Relaxed structures: WMo3Se6Te2

In WMo3Se6Te2, one Te atom in 4 (next to 2 Mo and 1 W) was replaced by S or Sb. All runs used one cell of 24 atoms, in which the atoms and the lattice relaxed.

WMo3Se6Te2 (Pm), relaxed in optPBE-vdW (VASP):
{"group": "Pm", "cell": {"a": 5.88, "b": 3.402, "c": 13.838, "beta": 90.01}, "sites": [["Mo", "1a", 0.3329, 0, 0.2504], ["Mo", "1a", 0.6678, 0, 0.7498], ["Mo", "1b", 0.8329, 0.5, 0.2496], ["Se", "1a", 0.3342, 0, 0.8686], ["Se", "1a", 0.6651, 0, 0.13], ["Se", "1a", 0.6676, 0, 0.3702], ["Se", "1b", 0.1653, 0.5, 0.3701], ["Se", "1b", 0.1675, 0.5, 0.1298], ["Se", "1b", 0.8346, 0.5, 0.6312], ["Te", "1a", 0.3341, 0, 0.612], ["Te", "1b", 0.8322, 0.5, 0.8882], ["W", "1b", 0.1659, 0.5, 0.7502]]}

S substituting for Te (next to 2 Mo and 1 W) in WMo3Se6Te2 (Pm), 1 in 4, relaxed in r2SCAN+rVV10 (our DFT code):
24
Lattice="5.7763 -3.3376 0.0032 -5.7763 -3.3376 -0.0032 -0.0083 3.3376 -13.4094" pbc="T T T"
Te -0.983 -1.669 -11.999
Se -3.852 -0.003 -11.739
Se 1.924 0.003 -11.736
S -0.968 1.669 -11.62
W 0.949 -1.669 -10.115
Mo -1.902 0.04 -10.108
Mo 3.874 -0.04 -10.105
W 0.903 1.669 -10.119
Se -0.971 -1.669 -8.494
Se 4.815 -1.669 -8.409
Te 1.924 -3.345 -8.232
Te 1.924 0.007 -8.232
Se -1.921 -3.34 -4.982
Se -4.823 -1.669 -4.979
Se 0.956 -1.669 -4.982
Se -1.921 0.002 -4.982
Mo -0.968 -5.006 -3.325
Mo -3.854 -3.34 -3.34
Mo 1.923 -3.336 -3.337
Mo -0.965 -1.669 -3.335
Se 0.968 -5.006 -1.688
Se -1.933 -3.329 -1.688
Se 3.843 -3.346 -1.684
Se 0.959 -1.669 -1.682

S substituting for Te (next to 2 Mo and 1 W) in WMo3Se6Te2 (Pm), 1 in 4, relaxed in rVV10 (our DFT code):
24
Lattice="5.8655 -3.39 0.0042 -5.8655 -3.39 -0.0042 -0.0108 3.39 -13.4458" pbc="T T T"
Te -1.001 -1.695 -12.058
Se -3.912 -0.002 -11.803
Se 1.953 0.002 -11.799
S -0.986 1.695 -11.671
W 0.912 1.695 -10.152
W 0.962 -1.695 -10.146
Mo -1.933 0.043 -10.138
Mo 3.932 -0.043 -10.134
Se -0.989 -1.695 -8.496
Se 4.886 -1.695 -8.406
Te 1.951 -3.398 -8.231
Te 1.951 0.008 -8.231
Se -1.949 -3.393 -5.021
Se -4.898 -1.695 -5.013
Se 0.971 -1.695 -5.018
Se -1.949 0.003 -5.021
Mo -0.983 -5.085 -3.33
Mo -3.912 -3.393 -3.348
Mo 1.953 -3.387 -3.344
Mo -0.98 -1.695 -3.343
Se 0.984 -5.085 -1.666
Se -1.965 -3.38 -1.664
Se 3.901 -3.4 -1.66
Se 0.973 -1.695 -1.658

S substituting for Te (next to 2 Mo and 1 W) in WMo3Se6Te2 (Pm), 1 in 4, relaxed in optPBE-vdW (VASP):
24
Lattice="5.8447 -3.3775 0.003 -5.8447 -3.3775 -0.003 -0.0078 3.3775 -13.7283" pbc="T T T"
Te -0.993 -1.689 -12.263
Se -3.895 -0.003 -12.003
Se 1.95 0.003 -12
S -0.977 1.689 -11.872
W 0.963 -1.689 -10.356
W 0.915 1.689 -10.359
Mo -1.922 0.041 -10.348
Mo 3.923 -0.041 -10.345
Se -0.981 -1.689 -8.713
Se 4.874 -1.689 -8.626
Te 1.95 -3.384 -8.449
Te 1.95 0.007 -8.449
Se -1.947 -3.379 -5.084
Se -4.881 -1.689 -5.08
Se 0.966 -1.689 -5.083
Se -1.947 0.002 -5.084
Mo -0.981 -5.066 -3.405
Mo -3.901 -3.38 -3.419
Mo 1.944 -3.375 -3.416
Mo -0.978 -1.689 -3.414
Se 0.977 -5.066 -1.746
Se -1.957 -3.37 -1.745
Se 3.887 -3.385 -1.742
Se 0.968 -1.689 -1.74

Sb substituting for Te (next to 2 Mo and 1 W) in WMo3Se6Te2 (Pm), 1 in 4, relaxed in r2SCAN+rVV10 (our DFT code):
24
Lattice="5.823 -3.3183 -0.0041 -5.823 -3.3183 0.0041 0.0097 3.3183 -13.6015" pbc="T T T"
Sb -0.938 1.659 -12.201
Te -0.952 -1.659 -12.103
Se -3.876 -0.003 -11.822
Se 1.947 0.003 -11.826
W 0.993 -1.659 -10.218
Mo -1.939 0.032 -10.177
Mo 3.884 -0.032 -10.181
W 0.95 1.659 -10.201
Se -0.949 -1.659 -8.588
Se 4.86 -1.659 -8.554
Te 1.972 -3.317 -8.283
Te 1.972 -0.001 -8.283
Se -1.938 -3.317 -5.044
Se -4.867 -1.659 -5.041
Se 0.955 -1.659 -5.044
Se -1.938 -0.001 -5.044
Mo -0.972 -4.977 -3.393
Mo -3.882 -3.318 -3.405
Mo 1.941 -3.318 -3.409
Mo -0.971 -1.659 -3.388
Se 0.974 -4.977 -1.753
Se -1.954 -3.319 -1.751
Se 3.869 -3.317 -1.755
Se 0.976 -1.659 -1.752

Sb substituting for Te (next to 2 Mo and 1 W) in WMo3Se6Te2 (Pm), 1 in 4, relaxed in rVV10 (our DFT code):
24
Lattice="5.9131 -3.3716 0.0004 -5.9131 -3.3716 -0.0004 -0.0007 3.3716 -13.6313" pbc="T T T"
Sb -0.962 1.686 -12.261
Te -0.974 -1.686 -12.153
Se -3.94 -0.004 -11.878
Se 1.974 0.004 -11.877
W 1.004 -1.686 -10.239
Mo -1.975 0.036 -10.2
Mo 3.939 -0.036 -10.199
W 0.955 1.686 -10.224
Se -0.971 -1.686 -8.581
Se 4.928 -1.686 -8.539
Te 1.993 -3.371 -8.271
Te 1.993 0 -8.271
Se -1.969 -3.37 -5.084
Se -4.946 -1.686 -5.082
Se 0.966 -1.686 -5.08
Se -1.969 -0.001 -5.084
Mo -0.99 -5.057 -3.401
Mo -3.946 -3.372 -3.417
Mo 1.967 -3.371 -3.416
Mo -0.99 -1.686 -3.396
Se 0.986 -5.057 -1.73
Se -1.99 -3.372 -1.732
Se 3.923 -3.371 -1.731
Se 0.988 -1.686 -1.729

Sb substituting for Te (next to 2 Mo and 1 W) in WMo3Se6Te2 (Pm), 1 in 4, relaxed in optPBE-vdW (VASP):
24
Lattice="5.8914 -3.3605 -0.0004 -5.8914 -3.3605 0.0004 0.0009 3.3605 -13.9228" pbc="T T T"
Sb -0.961 1.68 -12.476
Te -0.972 -1.68 -12.363
Se -3.929 -0.004 -12.09
Se 1.963 0.004 -12.091
W 1 -1.68 -10.459
Mo -1.971 0.037 -10.42
Mo 3.921 -0.037 -10.42
W 0.948 1.68 -10.443
Se -0.971 -1.68 -8.81
Se 4.906 -1.68 -8.767
Te 1.984 -3.36 -8.5
Te 1.984 0 -8.5
Se -1.961 -3.359 -5.147
Se -4.921 -1.68 -5.145
Se 0.969 -1.68 -5.145
Se -1.961 -0.001 -5.147
Mo -0.982 -5.041 -3.474
Mo -3.927 -3.361 -3.485
Mo 1.964 -3.36 -3.486
Mo -0.982 -1.68 -3.469
Se 0.984 -5.041 -1.81
Se -1.976 -3.362 -1.81
Se 3.916 -3.359 -1.811
Se 0.986 -1.68 -1.809
